Relaxed structures: AgSn2Sb2

In AgSn2Sb2 at 2 GPa, every Sn atom was replaced by Cu, Pd or Bi. Each began in the structure of AgSn2Sb2, and the atoms and the lattice relaxed at 2 GPa within its symmetry.

AgSn2Sb2 (P-3m1), at 2 GPa, relaxed in PBE (GPAW):
{"group": "P-3m1", "cell": {"a": 3.298, "c": 26.243}, "sites": [["Ag", "2d", "1/3", "2/3", 0.4601], ["Sb", "2d", "1/3", "2/3", 0.0553], ["Sb", "2d", "1/3", "2/3", 0.2649], ["Sn", "2d", "1/3", "2/3", 0.627], ["Sn", "2d", "1/3", "2/3", 0.8393]]}

AgCu2Sb2 (P-3m1), at 2 GPa, relaxed in PBE (GPAW):
{"group": "P-3m1", "cell": {"a": 3.182, "c": 22.028}, "sites": [["Ag", "2d", "1/3", "2/3", 0.4496], ["Cu", "2d", "1/3", "2/3", 0.6385], ["Cu", "2d", "1/3", "2/3", 0.8321], ["Sb", "2d", "1/3", "2/3", 0.0737], ["Sb", "2d", "1/3", "2/3", 0.2675]]}

AgPd2Sb2 (P-3m1), at 2 GPa, relaxed in PBE (GPAW):
{"group": "P-3m1", "cell": {"a": 3.255, "c": 21.874}, "sites": [["Ag", "2d", "1/3", "2/3", 0.4512], ["Pd", "2d", "1/3", "2/3", 0.6454], ["Pd", "2d", "1/3", "2/3", 0.8313], ["Sb", "2d", "1/3", "2/3", 0.0743], ["Sb", "2d", "1/3", "2/3", 0.2663]]}

AgBi2Sb2 (P-3m1), at 2 GPa, relaxed in PBE (GPAW):
{"group": "P-3m1", "cell": {"a": 3.33, "c": 27.687}, "sites": [["Ag", "2d", "1/3", "2/3", 0.4622], ["Bi", "2d", "1/3", "2/3", 0.6262], ["Bi", "2d", "1/3", "2/3", 0.8419], ["Sb", "2d", "1/3", "2/3", 0.0518], ["Sb", "2d", "1/3", "2/3", 0.2639]]}
